Relaxed structures from a DFT study of Sb on Si's site in Si2ON2 (Cmc21)

They can include metastable forms and reference structures, such as a clean host or a free molecule. Learned potentials proposed many of the starting structures, and made any amorphous part.

A periodic cell (N32O16SbSi31, charge +1), relaxed in DD-RSH-CAM:
80
Lattice="8.8846 -5.5009 0 -8.8846 -5.5009 0 0 -5.5009 -9.712" pbc="T T T"
Si -2.922 -12.901 -9.71
Si -1.573 -10.19 -9.7
Si 7.144 -10.144 -9.689
Si -2.819 -7.431 -9.707
O 4.5 -12.582 -9.551
O -4.499 -12.577 -9.545
O 0.006 -9.938 -9.491
O -0.207 -15.146 -9.409
N 1.988 -11.693 -8.951
N 2.501 -8.984 -8.954
N -2.641 -14.416 -8.936
N 2.633 -14.346 -8.889
N -2.003 -11.675 -8.934
N 6.928 -11.664 -8.933
N -2.451 -8.921 -8.932
N 1.89 -6.33 -8.912
Si -1.569 -11.826 -7.278
Si 1.575 -11.846 -7.289
Si -2.819 -9.068 -7.26
Si 2.856 -9.101 -7.276
Si -1.589 -6.296 -7.26
Si -5.941 -9.067 -7.211
Si 5.971 -9.052 -7.249
Si 1.555 -6.363 -7.225
O 0.004 -12.137 -7.105
O -4.386 -9.362 -7.002
O 4.414 -9.345 -6.986
O -0.017 -6.558 -7.01
N -2.473 -13.063 -6.507
N 2.49 -13.082 -6.513
N -6.887 -10.34 -6.541
N -1.921 -10.321 -6.509
N 1.95 -10.347 -6.534
N 6.888 -10.306 -6.514
N -2.46 -7.564 -6.508
N 2.459 -7.603 -6.517
Si 1.579 -10.193 -4.871
Si -6.001 -7.451 -4.86
Si 2.893 -7.435 -4.872
Si -1.576 -4.673 -4.855
Si 1.574 -4.698 -4.866
Si -1.553 -10.171 -4.841
Si -2.859 -7.423 -4.845
Si 6.035 -7.417 -4.842
O 0.006 -4.428 -4.672
O 0.02 -9.905 -4.612
O -4.437 -7.177 -4.628
O 4.457 -7.151 -4.639
N -1.964 -11.662 -4.076
N 1.959 -11.712 -4.137
N -6.42 -8.947 -4.105
N -2.446 -8.914 -4.083
N 2.512 -8.941 -4.138
N 6.452 -8.907 -4.08
N -1.988 -6.159 -4.081
N 1.979 -6.196 -4.103
Si 2.937 -9.048 -2.504
Si -7.319 -6.387 -2.504
Si -2.883 -9.056 -2.434
Si -1.581 -6.326 -2.422
Si 1.563 -6.35 -2.442
Si 7.301 -6.301 -2.414
Si -2.816 -3.565 -2.422
Si 2.856 -3.609 -2.446
O 0.002 -12.022 -2.178
O -4.456 -9.334 -2.232
O 4.485 -9.316 -2.217
O -0.005 -6.623 -2.23
N 2.024 -10.355 -1.841
N -6.463 -7.619 -1.678
N -2.486 -7.571 -1.652
N 2.457 -7.619 -1.657
N 1.98 -4.866 -1.669
N -1.96 -4.831 -1.651
N -2.03 -10.324 -1.646
N 6.47 -7.584 -1.648
Si 2.942 -7.363 -0.021
Si 1.573 -4.711 -0.007
Sb -7.354 -4.641 -0.019
Si 2.855 -2.01 -0.024

A periodic cell (N32O16SbSi31, charge -1), relaxed in DD-RSH-CAM:
80
Lattice="8.8846 -5.5009 0 -8.8846 -5.5009 0 0 -5.5009 -9.712" pbc="T T T"
Si -3.005 -12.885 -9.68
O 4.475 -12.678 -9.674
Si -1.563 -10.203 -9.675
Si -2.837 -7.46 -9.695
O -4.56 -12.503 -9.555
Si 7.106 -10.143 -9.492
O 0.022 -9.972 -9.499
N 2.552 -14.393 -8.95
N 2.023 -11.697 -8.991
N 2.481 -8.935 -8.995
N 1.776 -6.223 -9.024
N -2.025 -11.684 -8.913
N -2.435 -8.939 -8.905
N 6.09 -8.897 -8.906
N 6.75 -11.691 -8.847
O -0.436 -15.358 -8.677
Si 1.493 -6.302 -7.352
Si 1.602 -11.854 -7.332
Si -1.558 -11.83 -7.266
Si -5.987 -9.102 -7.321
Si 2.817 -9.05 -7.317
Si -2.844 -9.081 -7.24
Si 5.923 -9.033 -7.206
Si -1.625 -6.292 -7.228
O 0.02 -12.116 -7.133
O -4.414 -9.375 -7.046
O -0.06 -6.579 -6.993
O 4.363 -9.276 -6.931
N 2.503 -13.104 -6.565
N -6.896 -10.346 -6.56
N 1.952 -10.34 -6.587
N 2.41 -7.554 -6.579
N -2.439 -13.061 -6.471
N -1.94 -10.334 -6.476
N 6.777 -10.328 -6.452
N -2.457 -7.598 -6.46
Si 1.624 -10.212 -4.909
Si -6.002 -7.5 -4.912
Si 2.896 -7.438 -4.934
Si 1.584 -4.734 -4.902
Si -1.519 -10.164 -4.815
Si -2.854 -7.446 -4.807
Si 6.063 -7.386 -4.808
Si -1.58 -4.68 -4.841
O 4.472 -7.131 -4.692
O 0.009 -4.476 -4.692
O 0.059 -9.901 -4.644
O -4.437 -7.238 -4.626
N 1.962 -11.756 -4.227
N 2.569 -8.957 -4.199
N -6.404 -8.99 -4.133
N 6.542 -8.864 -4.061
N 1.984 -6.224 -4.126
N -1.946 -11.63 -4.008
N -2.389 -8.914 -4.018
N -2.015 -6.155 -4.046
Si 3.03 -9.103 -2.544
Si 1.573 -6.389 -2.466
Si -7.156 -6.34 -2.538
Si 2.878 -3.638 -2.465
Si -2.845 -9.073 -2.362
Si -1.589 -6.328 -2.395
Si -2.704 -3.501 -2.405
O 4.605 -9.08 -2.287
Si 7.415 -6.24 -2.344
O 0.126 -11.887 -2.234
O -4.423 -9.383 -2.246
O -0.012 -6.622 -2.247
N 2.46 -10.506 -1.889
N -6.46 -7.676 -1.72
N 2.441 -7.663 -1.717
N 1.993 -4.897 -1.698
N -2.502 -7.558 -1.61
N 6.647 -7.567 -1.586
N -1.948 -4.827 -1.629
N -1.962 -10.293 -1.516
Sb 1.147 -9.931 -0.257
Si 2.905 -7.455 -0.062
Si 2.767 -1.893 -0.054
Si 1.604 -4.71 -0.033

A periodic cell (N32O16SbSi31, charge -2, net moment 1 μB), relaxed in DD-RSH-CAM:
80
Lattice="8.8846 -5.5009 0 -8.8846 -5.5009 0 0 -5.5009 -9.712" pbc="T T T"
O 4.468 -12.562 -9.663
Si -1.606 -10.218 -9.709
Si 7.354 -10.27 -9.578
O -4.495 -12.631 -9.548
O -0.02 -9.955 -9.524
N -2.54 -14.454 -8.966
N 6.855 -11.79 -8.957
N -7.037 -11.669 -8.988
N -2 -11.715 -8.95
N 2.002 -11.667 -8.983
N -2.515 -8.979 -8.96
N 2.431 -8.898 -8.992
N -6.176 -8.886 -8.931
O 8.392 -10.265 -8.184
Si -1.385 -6.131 -7.363
Si -1.557 -11.832 -7.296
Si 1.608 -11.822 -7.319
Si -5.917 -9.056 -7.297
Si 6.006 -9.084 -7.279
Si -2.796 -9.017 -7.258
Si 2.853 -9.03 -7.334
Si 1.567 -6.281 -7.314
O 0.028 -12.097 -7.127
O 4.416 -9.292 -7.115
O -4.359 -9.305 -6.941
O 0.069 -6.703 -6.861
N 1.979 -10.305 -6.571
N 2.522 -7.529 -6.575
N -2.434 -13.084 -6.519
N 2.502 -13.063 -6.544
N -6.838 -10.309 -6.535
N -1.923 -10.33 -6.532
N -2.349 -7.541 -6.54
N 6.708 -10.376 -6.415
Si -1.541 -10.182 -4.864
Si 1.615 -10.177 -4.9
Si -5.974 -7.442 -4.899
Si -2.805 -7.433 -4.909
Si 2.9 -7.408 -4.916
Si 6.052 -7.43 -4.859
Si -1.601 -4.703 -4.853
Si 1.582 -4.678 -4.899
O 0.04 -9.932 -4.658
O -4.398 -7.202 -4.683
O 4.475 -7.152 -4.67
O -0.005 -4.442 -4.714
N 2.016 -11.688 -4.177
N 2.51 -8.904 -4.17
N -1.97 -11.666 -4.094
N -6.432 -8.917 -4.116
N -2.413 -8.925 -4.09
N 6.466 -8.911 -4.08
N -1.977 -6.183 -4.062
N 2.004 -6.168 -4.118
Si 2.899 -9.066 -2.499
Si -7.287 -6.316 -2.519
Si 1.587 -6.326 -2.458
Si 2.863 -3.562 -2.455
Si -2.851 -9.097 -2.427
Si -1.579 -6.346 -2.42
Si 7.318 -6.308 -2.419
Si -2.829 -3.573 -2.437
O 0.019 -12.089 -2.329
O -4.446 -9.322 -2.273
O 4.475 -9.304 -2.274
O 0.009 -6.589 -2.244
N 2.021 -10.339 -1.856
N -6.443 -7.575 -1.708
N -2.465 -7.597 -1.657
N 2.465 -7.588 -1.7
N 6.486 -7.613 -1.67
N -1.988 -4.854 -1.66
N 1.974 -4.825 -1.691
N -2.017 -10.356 -1.631
Sb 1 -9.884 -0.118
Si -2.92 -7.467 -0.003
Si 2.915 -7.429 -0.027
Si 1.568 -4.678 -0.026
Si -2.875 -1.979 -0.025
Si 2.792 -1.864 -0.034

A periodic cell (N32O16SbSi31, charge -3), relaxed in DD-RSH-CAM:
80
Lattice="8.8846 -5.5009 0 -8.8846 -5.5009 0 0 -5.5009 -9.712" pbc="T T T"
Si -1.635 -10.23 -9.707
O -4.509 -12.647 -9.563
Si 7.381 -10.298 -9.628
O -0.042 -9.982 -9.518
N -2.555 -14.49 -8.986
N -2.011 -11.739 -8.958
N 2.036 -11.658 -8.972
N -7.06 -11.645 -8.983
N -2.553 -8.985 -8.961
N 2.402 -8.882 -8.986
N -1.956 -6.33 -8.977
N -5.732 -8.795 -8.89
O 8.362 -10.258 -8.098
Si -1.353 -6.123 -7.376
Si -1.542 -11.858 -7.309
Si 1.63 -11.825 -7.316
Si 6.003 -9.115 -7.301
Si -5.802 -9.022 -7.29
Si 2.839 -9.015 -7.332
Si 1.572 -6.245 -7.312
Si -2.787 -9.031 -7.244
O 0.045 -12.115 -7.144
O 4.405 -9.282 -7.13
O 0.089 -6.697 -6.826
O -4.299 -9.346 -6.749
N -1.885 -10.349 -6.553
N 1.97 -10.293 -6.561
N 2.524 -7.512 -6.572
N -2.422 -13.116 -6.536
N 2.52 -13.048 -6.521
N -6.807 -10.273 -6.55
N -2.33 -7.552 -6.543
N 6.659 -10.417 -6.412
Si -1.549 -10.205 -4.876
Si 1.607 -10.166 -4.887
Si -2.811 -7.45 -4.919
Si 6.047 -7.463 -4.881
Si -5.98 -7.424 -4.879
Si 2.891 -7.398 -4.91
Si -1.613 -4.731 -4.865
Si 1.584 -4.66 -4.92
O 0.027 -9.94 -4.65
O -4.399 -7.196 -4.66
O 4.474 -7.172 -4.683
O -0.015 -4.453 -4.746
N 2.017 -11.666 -4.152
N 2.485 -8.885 -4.154
N -1.974 -11.7 -4.13
N -2.435 -8.951 -4.107
N -6.469 -8.893 -4.104
N 6.445 -8.945 -4.09
N -1.968 -6.211 -4.064
N 2.01 -6.144 -4.113
Si 2.86 -9.057 -2.467
Si -7.333 -6.28 -2.497
O -0.02 -12.104 -2.358
Si -2.886 -9.129 -2.446
Si -1.578 -6.376 -2.42
Si 1.6 -6.32 -2.445
Si 7.278 -6.338 -2.447
Si -2.857 -3.611 -2.446
Si 2.819 -3.531 -2.445
O -4.489 -9.278 -2.288
O 4.445 -9.343 -2.288
O 0.016 -6.599 -2.244
N 1.912 -10.289 -1.846
N -2.124 -10.421 -1.673
N 6.497 -7.668 -1.69
N -2.463 -7.633 -1.666
N 2.492 -7.563 -1.684
N -6.478 -7.543 -1.696
N -2.01 -4.889 -1.661
N 1.948 -4.806 -1.683
Sb 0.911 -9.812 -0.054
O 4.541 -6.835 -0.107
Si -2.932 -7.499 -0.012
Si 3.032 -7.395 -0.009
Si 1.557 -4.682 -0.011
Si -2.872 -1.964 -0.048
Si 2.761 -1.839 -0.024

A periodic cell (N32O16SbSi31, charge -4, net moment 1 μB), relaxed in DD-RSH-CAM:
80
Lattice="8.8846 -5.5009 0 -8.8846 -5.5009 0 0 -5.5009 -9.712" pbc="T T T"
Si 3.032 -12.895 -9.686
O -4.45 -12.591 -9.663
O 4.59 -12.453 -9.686
Si 1.621 -10.174 -9.671
Si 2.83 -7.371 -9.684
O 0.007 -9.984 -9.528
N 6.056 -9.119 -9.16
N -1.934 -11.83 -9.036
N -2.494 -9.036 -8.974
N -1.888 -6.3 -8.976
N -6.933 -11.754 -8.915
N 2.1 -11.643 -8.924
N 2.542 -8.943 -8.941
N -5.967 -8.819 -8.898
O -0.995 -13.876 -7.772
Si -1.363 -12.263 -7.407
Si 6.261 -9.01 -7.39
Si 1.736 -11.785 -7.255
Si -2.787 -9.213 -7.271
Si -5.876 -9.063 -7.293
Si 3.021 -9.036 -7.273
Si -1.51 -6.373 -7.3
Si 1.639 -6.295 -7.332
O 4.574 -9.303 -7.081
O 0.171 -11.885 -7.01
O 0.054 -6.575 -6.988
O -4.339 -9.408 -6.869
N -1.872 -10.461 -6.615
N -2.384 -7.666 -6.557
N 2.561 -13.067 -6.477
N -2.647 -13.016 -6.489
N 6.857 -10.432 -6.536
N -6.846 -10.297 -6.516
N 2.151 -10.303 -6.473
N 2.525 -7.56 -6.484
Si -1.525 -10.311 -4.977
Si -2.819 -7.53 -4.91
Si 5.956 -7.485 -4.868
Si -1.6 -4.747 -4.908
Si 1.571 -4.666 -4.89
Si 1.638 -10.179 -4.842
Si -5.988 -7.428 -4.824
Si 2.864 -7.42 -4.829
O 0.039 -9.989 -4.686
O -0.024 -4.436 -4.686
O -4.387 -7.243 -4.626
O 4.422 -7.171 -4.485
N -2.431 -9.041 -4.171
N -1.95 -11.777 -4.147
N 2.049 -11.657 -4.051
N 6.371 -9.016 -4.115
N -6.484 -8.899 -4.075
N 2.444 -8.887 -4.061
N -1.942 -6.259 -4.133
N 1.984 -6.139 -4.082
Si -2.9 -9.166 -2.527
Si -1.56 -6.4 -2.469
Si 7.29 -6.426 -2.494
Si 2.799 -9.067 -2.374
Si 1.615 -6.297 -2.413
Si -7.338 -6.236 -2.373
Si -2.903 -3.674 -2.449
Si 2.812 -3.518 -2.419
O -0.022 -12.139 -2.282
O -4.491 -9.313 -2.329
O 0.028 -6.584 -2.266
O 4.398 -9.405 -2.223
N -2.154 -10.496 -1.759
N -2.452 -7.68 -1.769
N 1.741 -10.2 -1.736
N 6.483 -7.717 -1.697
N -6.46 -7.542 -1.655
N 2.551 -7.509 -1.659
N -2.004 -4.93 -1.685
N 1.969 -4.797 -1.645
Si -2.919 -7.536 -0.103
Si 7.149 -4.775 -0.094
Sb 0.532 -9.256 -0.037
Si -1.579 -4.81 -0.003
Si -2.803 -2.018 -0.03

A periodic cell (N32O16SbSi31, charge -5), relaxed in DD-RSH-CAM:
80
Lattice="8.8846 -5.5009 0 -8.8846 -5.5009 0 0 -5.5009 -9.712" pbc="T T T"
O -4.477 -12.567 -9.683
Si 1.636 -10.223 -9.685
Si 2.815 -7.411 -9.708
O 0.018 -10 -9.538
Sb 0.301 -14.613 -9.092
N 5.983 -9.08 -9.135
N -1.985 -11.772 -9.026
N 6.977 -11.763 -8.989
N -2.482 -8.991 -8.981
N 2.562 -8.995 -8.957
N 2.101 -11.691 -8.934
N -5.736 -8.85 -8.923
N 1.916 -6.338 -8.924
O -1.096 -13.787 -7.718
Si -1.45 -12.141 -7.375
Si 6.171 -8.972 -7.369
Si 1.708 -11.828 -7.275
Si -2.787 -9.164 -7.279
Si -5.84 -9.104 -7.33
Si 2.984 -9.065 -7.275
Si -1.498 -6.318 -7.325
Si 1.625 -6.311 -7.347
O 0.132 -11.879 -7.032
O 4.537 -9.317 -7.03
O 0.045 -6.58 -6.951
O -4.308 -9.403 -6.807
N -1.86 -10.42 -6.616
N -2.38 -7.622 -6.569
N -2.734 -12.95 -6.486
N -6.756 -10.365 -6.506
N 6.845 -10.386 -6.542
N 2.134 -10.347 -6.492
N -6.358 -7.623 -6.51
N 2.498 -7.597 -6.49
Si -1.513 -10.278 -4.966
Si -5.995 -7.485 -4.864
Si -2.818 -7.501 -4.922
Si 5.94 -7.446 -4.851
Si -1.583 -4.721 -4.921
Si 1.604 -4.718 -4.908
Si 1.653 -10.226 -4.847
Si 2.854 -7.462 -4.838
O 0.053 -9.994 -4.692
O -4.394 -7.254 -4.662
O 0.005 -4.449 -4.727
O 4.404 -7.171 -4.463
N -2.402 -9.001 -4.169
N -1.965 -11.731 -4.136
N 2.022 -11.739 -4.117
N -6.447 -8.96 -4.093
N 6.417 -8.972 -4.126
N 2.477 -8.938 -4.087
N -1.958 -6.223 -4.135
N 1.96 -6.194 -4.088
Si -2.87 -9.147 -2.52
Si -1.568 -6.382 -2.47
Si 7.33 -6.389 -2.483
Si -2.871 -3.632 -2.46
Si 2.813 -9.128 -2.377
Si 1.608 -6.355 -2.416
Si -7.294 -6.277 -2.409
Si 2.836 -3.576 -2.434
O 0.005 -12.169 -2.325
O -4.458 -9.358 -2.344
O 4.446 -9.358 -2.255
O 0.012 -6.597 -2.275
N 1.874 -10.309 -1.794
N -2.482 -7.644 -1.767
N -2.073 -10.441 -1.74
N 6.513 -7.682 -1.702
N -6.455 -7.615 -1.679
N 2.524 -7.566 -1.67
N -1.981 -4.897 -1.697
N 1.985 -4.851 -1.659
Si -2.946 -7.503 -0.097
O 4.582 -6.877 -0.074
Si 7.159 -4.692 -0.051
Si 3.049 -7.444 -0.003
Si -1.579 -4.773 -0.014
Si -2.821 -1.97 -0.05

A periodic cell (N32O16SbSi31, net moment 1 μB), relaxed in DD-RSH-CAM:
80
Lattice="8.8846 -5.5009 0 -8.8846 -5.5009 0 0 -5.5009 -9.712" pbc="T T T"
Si -2.978 -12.876 -9.692
Si -1.559 -10.189 -9.686
Si -2.833 -7.442 -9.699
O 4.476 -12.653 -9.617
O -4.541 -12.514 -9.556
Si 7.103 -10.126 -9.57
O 0.024 -9.959 -9.495
N 2.004 -11.707 -8.976
N 2.5 -8.963 -8.98
N 1.825 -6.267 -8.978
O -0.362 -15.223 -8.907
N 2.579 -14.395 -8.932
N -2.018 -11.669 -8.92
N 6.813 -11.667 -8.884
N -2.43 -8.921 -8.917
N 6.121 -8.894 -8.917
Si 1.587 -11.859 -7.316
Si -1.565 -11.822 -7.27
Si -5.966 -9.096 -7.281
Si -2.829 -9.071 -7.251
Si 2.829 -9.078 -7.299
Si 1.519 -6.335 -7.299
Si 5.932 -9.03 -7.219
Si -1.618 -6.29 -7.243
O 0.009 -12.125 -7.118
O -4.398 -9.37 -7.044
O -0.048 -6.554 -7.01
O 4.378 -9.304 -6.936
N -6.885 -10.353 -6.554
N 1.949 -10.352 -6.568
N 2.423 -7.583 -6.554
N -2.46 -13.051 -6.485
N 2.496 -13.104 -6.548
N -1.929 -10.32 -6.487
N 6.831 -10.305 -6.487
N -2.461 -7.577 -6.48
Si 1.606 -10.212 -4.897
Si -5.996 -7.49 -4.897
Si 2.893 -7.444 -4.911
Si -1.574 -4.665 -4.852
Si 1.585 -4.725 -4.89
Si -1.533 -10.158 -4.823
Si -2.852 -7.426 -4.822
Si 6.051 -7.389 -4.82
O 4.463 -7.143 -4.668
O 0.014 -4.454 -4.691
O 0.046 -9.908 -4.625
O -4.435 -7.212 -4.628
N 1.96 -11.749 -4.197
N 2.551 -8.961 -4.177
N -6.399 -8.982 -4.125
N 6.514 -8.869 -4.069
N 1.979 -6.221 -4.119
N -2.005 -6.141 -4.064
N -1.961 -11.631 -4.03
N -2.403 -8.899 -4.043
Si 2.996 -9.082 -2.533
Si -7.226 -6.38 -2.534
Si 1.569 -6.38 -2.459
Si 2.878 -3.637 -2.46
Si -2.852 -9.052 -2.392
Si -1.585 -6.316 -2.408
Si 7.368 -6.256 -2.37
Si -2.744 -3.519 -2.415
O 4.562 -9.189 -2.259
O 0.077 -11.94 -2.205
O -4.426 -9.37 -2.243
O -0.01 -6.624 -2.242
N 2.305 -10.467 -1.873
N -6.459 -7.665 -1.705
N 2.441 -7.658 -1.693
N 1.996 -4.894 -1.687
N -1.961 -10.283 -1.569
N 6.565 -7.56 -1.615
N -2.504 -7.547 -1.628
N -1.939 -4.815 -1.639
Sb 1.299 -10.05 -0.165
Si 2.911 -7.433 -0.043
Si 1.598 -4.719 -0.023
Si 2.804 -1.947 -0.04

A periodic cell (N32O16SbSi31, charge -3), relaxed in r2SCAN:
80
Lattice="8.8846 -5.5009 0 -8.8846 -5.5009 0 0 -5.5009 -9.712" pbc="T T T"
Si -1.633 -10.224 -9.708
Si 7.393 -10.287 -9.64
O -4.504 -12.579 -9.524
O -0.042 -9.918 -9.476
N -1.973 -11.753 -8.972
N 2.008 -11.671 -8.988
N -7.09 -11.637 -9.002
N -2.584 -8.993 -8.972
N 6.298 -9.006 -8.997
N 2.433 -8.88 -9.008
N -1.903 -6.342 -8.992
N -5.675 -8.813 -8.915
O 8.391 -10.219 -8.066
Si -1.352 -6.141 -7.369
Si -1.536 -11.875 -7.312
Si 1.629 -11.834 -7.32
Si 5.989 -9.131 -7.303
Si -5.79 -9.035 -7.303
Si 2.829 -9.016 -7.341
Si 1.563 -6.241 -7.324
Si -2.79 -9.047 -7.25
O 0.048 -12.195 -7.105
O 4.388 -9.351 -7.096
O 0.088 -6.741 -6.797
O -4.298 -9.417 -6.718
N -2.46 -13.115 -6.55
N -6.829 -10.26 -6.567
N -1.844 -10.346 -6.57
N 1.922 -10.282 -6.58
N -2.36 -7.55 -6.56
N 2.552 -7.494 -6.593
N 2.566 -13.038 -6.542
N 6.655 -10.433 -6.413
Si -1.544 -10.197 -4.88
Si 1.601 -10.152 -4.892
Si 6.042 -7.457 -4.883
Si -5.978 -7.412 -4.884
Si -2.813 -7.444 -4.922
Si 2.894 -7.383 -4.919
Si -1.619 -4.728 -4.866
Si 1.581 -4.648 -4.929
O -0.02 -4.386 -4.722
O 0.025 -9.861 -4.607
O -4.397 -7.13 -4.621
O 4.474 -7.094 -4.643
N 1.974 -11.672 -4.169
N 2.528 -8.891 -4.175
N -1.932 -11.713 -4.147
N -2.472 -8.961 -4.122
N 6.406 -8.955 -4.101
N -6.438 -8.897 -4.119
N -1.927 -6.226 -4.074
N 1.973 -6.149 -4.129
Si 2.865 -9.068 -2.473
Si 7.279 -6.355 -2.452
Si -7.34 -6.278 -2.495
Si 1.6 -6.328 -2.451
Si -2.893 -9.143 -2.45
Si -1.57 -6.393 -2.419
Si -2.862 -3.628 -2.446
Si 2.817 -3.534 -2.449
O -0.019 -12.178 -2.312
O 4.442 -9.426 -2.251
O -4.496 -9.351 -2.249
O 0.022 -6.678 -2.2
N 1.872 -10.268 -1.857
N -2.096 -10.423 -1.687
N 6.452 -7.665 -1.7
N -2.496 -7.633 -1.678
N 2.538 -7.553 -1.701
N -6.439 -7.527 -1.714
N -1.97 -4.886 -1.674
N 1.907 -4.796 -1.7
O 4.545 -6.749 -0.065
Sb 0.888 -9.722 -0.033
Si -2.934 -7.497 -0.014
Si 3.045 -7.388 -0.014
Si 1.555 -4.674 -0.016
Si -2.878 -1.952 -0.044
Si 2.764 -1.816 -0.03

A periodic cell (N32O16SbSi31, charge -5), relaxed in r2SCAN:
80
Lattice="8.8846 -5.5009 0 -8.8846 -5.5009 0 0 -5.5009 -9.712" pbc="T T T"
Si 1.637 -10.206 -9.682
Si 2.82 -7.389 -9.708
O -4.467 -12.505 -9.628
O 0.018 -9.936 -9.501
Sb 0.362 -14.586 -9.121
N 5.985 -9.096 -9.146
N -1.947 -11.782 -9.038
N -2.519 -8.999 -8.997
N 2.6 -8.99 -8.971
N -5.694 -8.868 -8.951
N -1.862 -6.279 -9.01
N 1.858 -6.333 -8.954
N 2.074 -11.693 -8.94
O -1.066 -13.803 -7.695
Si -1.445 -12.142 -7.372
Si 6.17 -8.994 -7.373
Si 1.621 -6.317 -7.358
Si 1.712 -11.822 -7.27
Si -2.804 -9.179 -7.289
Si -5.845 -9.115 -7.346
Si 2.994 -9.066 -7.28
Si -1.495 -6.339 -7.332
O 0.137 -11.894 -6.962
O 4.546 -9.39 -7.009
O 0.048 -6.635 -6.909
O -4.322 -9.469 -6.782
N -1.845 -10.417 -6.634
N 6.861 -10.403 -6.551
N -2.416 -7.626 -6.589
N -2.773 -12.943 -6.517
N -6.79 -10.356 -6.523
N 2.117 -10.328 -6.497
N -6.33 -7.617 -6.525
N 2.542 -7.579 -6.504
Si -1.511 -10.272 -4.977
Si -5.999 -7.472 -4.865
Si -2.822 -7.499 -4.93
Si 5.934 -7.44 -4.868
Si -1.591 -4.718 -4.926
Si 1.596 -4.705 -4.914
Si 1.651 -10.207 -4.844
Si 2.862 -7.447 -4.836
O 0.049 -9.921 -4.664
O -0.004 -4.384 -4.702
O -4.397 -7.197 -4.629
O 4.408 -7.099 -4.42
N -1.926 -11.75 -4.163
N -2.434 -9.014 -4.184
N 1.991 -11.734 -4.118
N -6.424 -8.96 -4.102
N 6.372 -8.982 -4.143
N 2.508 -8.935 -4.086
N -1.928 -6.236 -4.148
N 1.927 -6.195 -4.1
Si -2.871 -9.163 -2.524
Si -1.569 -6.391 -2.473
Si 7.333 -6.41 -2.495
Si -2.89 -3.648 -2.467
Si 2.796 -9.135 -2.361
Si 1.605 -6.355 -2.417
Si -7.306 -6.275 -2.398
Si 2.838 -3.578 -2.435
O 0.006 -12.256 -2.293
O -4.46 -9.428 -2.313
O 4.427 -9.437 -2.219
O 0.011 -6.655 -2.239
N -2.036 -10.445 -1.76
N 1.795 -10.283 -1.777
N -2.514 -7.642 -1.78
N 6.464 -7.678 -1.722
N -6.408 -7.593 -1.691
N 2.556 -7.55 -1.679
N -1.955 -4.891 -1.711
N 1.95 -4.836 -1.666
Si -2.939 -7.504 -0.095
Si 7.202 -4.693 -0.065
Si -2.831 -1.962 -0.055
Si 3.054 -7.434 -0.002
O 4.58 -6.798 -0.036
Si -1.578 -4.765 -0.018
